Crystal record: Sc2AlIn3Se6 (Cm)

Sc2AlIn3Se6 was built from ScInSe2 (R3m) by replacing 33.3% of the Sc by Al in an ordered pattern.

Method
The geometry is from PBEsol (our DFT code, 420 eV cutoff) under symmetry constraints. Values from the hybrid HSE06 (our DFT code) and the machine-learned potential MACE-MPA-0 follow a separate relaxation.

Computing times, on virtual CPUs of a shared AMD EPYC server
Method | k-points | One run
PBEsol (our DFT code) | 6×6×5 | 2.9 min on 1 CPU
r2SCAN (our DFT code) | 6×6×5 | 78 s on 2 CPUs
HSE06 (our DFT code) | 6×6×5 | 1.8 min on 12 CPUs
HSE06 (VASP) | 4×4×3 | not given
MACE-MPA-0 | n/a | under 1 s on 1 CPU
One run is the wall time to compute the 12-atom cell from scratch, at fixed geometry with those k-points, plus any analysis of its bands, orbitals and charges, which differs between methods.

Structure
data_Sc2AlIn3Se6
_symmetry_space_group_name_H-M 'Cm'
_symmetry_Int_Tables_number 8
_cell_length_a 6.591
_cell_length_b 11.416
_cell_length_c 7.922
_cell_angle_alpha 90
_cell_angle_beta 106.1
_cell_angle_gamma 90
loop_
_atom_site_label
_atom_site_fract_x
_atom_site_fract_y
_atom_site_fract_z
Al1 0.0011 0 0.0048
Sc1 0.4995 0.1667 0.9983
Se1 0.4034 0.34 0.1966
Se2 0.3905 0 0.1966
Se3 0.6157 0 0.8036
Se4 0.0941 0.159 0.8054
In1 0.1769 0 0.5026
In2 0.1636 0.3283 0.5041

Sc has 6 Se at 2.69 to 2.71 Å; Al has 6 Se at 2.57 to 2.60 Å; In has 6 Se at 3.12 to 3.25 Å.

Stability
At 0 K, PBEsol finds no imaginary vibration at the zone centre. Its PBEsol energy of mixing from ScInSe2 and AlInSe2 in the R3m structure is +20 meV/atom.

Properties
Property | Method and value
Band gap (eV) | PBEsol gives 0.08, HSE06 gives 1.34
Formation energy (eV/atom) | PBEsol gives −0.967, HSE06 gives −1.111, MACE-MPA-0 gives −0.983
Volume per atom (Å³) | PBEsol gives 23.86, HSE06 gives 26.37, MACE-MPA-0 gives 25.38
Bulk modulus (GPa) | PBEsol gives 47, MACE-MPA-0 gives 36
Harmonic-mean electron mass (m_e) | HSE06 gives 0.657
Harmonic-mean hole mass (m_e) | HSE06 gives 0.42